Relaxed structures: Co2PdNi3

The amount of Zn in strained Co2PdNi3 was varied, by putting it in place of one Ni atom (site 1 of 3) in cells of 24 and 12 atoms. In each cell the atoms and the lattice normal to the strained plane relaxed.

Co2PdNi3 (P3m1), under -3% of biaxial strain in the (0001) plane, spin-polarized, relaxed in PBEsol (VASP):
{"group": "P3m1", "cell": {"a": 2.449, "c": 12.43}, "sites": [["Co", "1c", "2/3", "1/3", 0.172], ["Co", "1c", "2/3", "1/3", 0.654], ["Ni", "1a", 0, 0, 0.3322], ["Ni", "1b", "1/3", "2/3", 0.0132], ["Ni", "1b", "1/3", "2/3", 0.4955], ["Pd", "1a", 0, 0, 0.833]]}

Zn substituting for Ni (site 1 of 3) in Co2PdNi3 (P3m1), under -3% of biaxial strain in the (0001) plane, 8.33% Zn, spin-polarized, relaxed in PBEsol (VASP):
{"group": "P3m1", "cell": {"a": 4.899, "c": 12.493}, "sites": [["Co", "1c", "2/3", "1/3", 0.1719], ["Co", "1c", "2/3", "1/3", 0.6525], ["Co", "3d", 0.1672, 0.3344, 0.6534], ["Co", "3d", 0.1679, 0.3357, 0.175], ["Ni", "1a", 0, 0, 0.4957], ["Ni", "1b", "1/3", "2/3", 0.3326], ["Ni", "3d", 0.0002, 0.5001, 0.4954], ["Ni", "3d", 0.3335, 0.1668, 0.3331], ["Ni", "3d", 0.5003, 0.0007, 0.0138], ["Pd", "1b", "1/3", "2/3", 0.8363], ["Pd", "3d", 0.3343, 0.1671, 0.8302], ["Zn", "1a", 0, 0, 0.0085]]}

Zn substituting for Ni (site 1 of 3) in Co2PdNi3 (P3m1), under -3% of biaxial strain in the (0001) plane, 16.7% Zn, spin-polarized, relaxed in PBEsol (VASP):
12
Lattice="-1.2246 2.1211 0 -1.2246 -2.1211 0 0 0 25.0898" pbc="T T T"
Zn 0 0 0.152
Co -1.225 -0.707 2.276
Ni -1.225 0.707 4.239
Ni 0 0 6.272
Co -1.225 -0.707 8.241
Pd -1.225 0.707 10.466
Ni 0 0 12.705
Co -1.225 -0.707 14.68
Ni -1.225 0.707 16.672
Ni 0 0 18.701
Co -1.225 -0.707 20.671
Pd -1.225 0.707 22.92
